Relaxed structures: Ni4GeSi3

In Ni4GeSi3, every Ni atom was replaced by Pd or Pt. Each began in the structure of Ni4GeSi3, and the atoms and the lattice relaxed within its symmetry.

Pt4GeSi3 (R3m), unstable to distortion according to a learned potential, relaxed in PBE (VASP):
{"group": "R3m", "cell": {"a": 7.038, "c": 8.692}, "sites": [["Ge", "3a", 0, 0, 0.2053], ["Pt", "3a", 0, 0, 0.7167], ["Pt", "9b", 0.191, 0.382, 0.0952], ["Si", "9b", 0.1957, 0.3915, 0.5975]]}

Pd4GeSi3 (R3), held on the lattice of Ni4GeSi3, relaxed in PBE (VASP):
{"group": "R3", "cell": {"a": 6.436, "c": 8.015}, "sites": [["Ge", "3a", 0, 0, 0.1515], ["Pd", "3a", 0, 0, 0.8394], ["Pd", "9b", 0.1011, 0.7013, 0.055], ["Si", "9b", 0.0383, 0.2695, 0.6147]]}
